Magnetic moments of Ca4ScV2O9 (Fmm2)

The starting structure is that of Sr4Fe2TlO9 (Fmm2), with Fe replaced by V, Sr replaced by Ca, and Tl replaced by Sc.

VASP relaxed the atoms and the lattice in PBE+U, with PBE PAW potentials (O, Ca_pv, Sc_sv, V_pv), a 520 eV cutoff, Gaussian smearing of 0.05 eV, U = 3.25 eV on V d and 6×6×6 k-points along the computed cell's own vectors. r2SCAN was run once at that geometry, with no U, from the same starting spins. The spins are collinear and spin–orbit coupling is left out, so no moment has an orbital part. An atom's moment is the part within a sphere round it, so the atoms' moments needn't add up to the cell's. In a test, such moments on V to Ni lay typically 0.2 to 0.4 μB from measured ordered moments. In a test, a search of spin orders like the one below ended with antiparallel spins for three in four known antiferromagnets, and with parallel ones for seven in eight ferromagnets.

Computing times, on virtual CPUs of a shared Intel Xeon server
Method | k-points | Work | Runs | Total CPU time
PBE+U (VASP) | 6×6×6 | 1 cell of 16 atoms, relaxed | 10 | 8.8 h
r2SCAN (VASP) | 6×6×6 | 1 cell of 16 atoms, fixed geometry | 1 | 86 min
A total includes any relaxation, mostly from another method's geometry, and further runs for band edges, spin states, other properties or references, whose cells and meshes can differ.

A machine-learned potential finds that the relaxed structure, once disturbed, distorts and gains about 30 meV per atom or more. In a metal, r2SCAN tends to overstate moments. The PBE+U formation energy is against the pure elements, each relaxed by the same method but with no U on V. It includes the fitted corrections of Wang et al. (2021) that the Materials Project uses: −0.687 eV for each O and −1.700 eV for each V. In a test on known compounds, such values lay typically 0.05 eV per atom from measured enthalpies, and over 0.18 in one case of ten. It doesn't show whether the crystal is stable against other compounds.

The crystal is orthorhombic (Fmm2). Its 16-atom cell in POSCAR format:
Ca4ScV2O9
1.0
-2.6491 0 -2.7291
2.6491 0 -2.7291
-2.6491 -14.1612 0
O Ca Sc V
9 4 1 2
Direct
0.0894 0.9556 0.8662
0.9556 0.0894 0.1338
0.6438 0.8589 0.7182
0.1407 0.362 0.7182
0.362 0.1407 0.2818
0.8589 0.6438 0.2818
0.2152 0.7861 0.5709
0.7861 0.2152 0.4291
0.5586 0.5586 0
0.571 0.4027 0.8317
0.4027 0.571 0.1683
0.714 0.3005 0.5866
0.3005 0.714 0.4134
0.9261 0.9261 0
0.1469 0.8582 0.7113
0.8582 0.1469 0.2887

Spin moments in μB, in the same order of atoms:
PBE+U: 0.00 0.00 −0.04 −0.04 0.04 0.04 0.01 −0.01 0.00 0.00 0.00 0.00 0.00 0.00 1.45 −1.45
r2SCAN: 0.00 0.00 −0.04 −0.04 0.04 0.04 0.03 −0.03 0.00 0.01 −0.01 0.00 0.00 0.00 1.40 −1.41

Net spin moment of the 16-atom cell: PBE+U gives 0.00 μB, r2SCAN gives 0.00 μB
Formation energy: PBE+U gives −3.086 eV/atom
Volume: PBE+U gives 12.80 Å³ per atom

In PBE+U the state given has antiparallel spins that cancel, and no gap or one of under 0.1 eV. Its spins started with sizes of 3 μB on V. The crystal was first relaxed from a start with parallel spins, and one other pattern of signs was then tried at that geometry. That lay 2 meV per atom of V below the first state, so it was relaxed in its turn and is the one given. The first had parallel spins, with a net moment of 3.00 μB for this cell. So small a difference leaves the true order open. The relaxation kept the symmetry of the atoms and their starting spins. Any distortions of under 0.02 Å were then averaged out.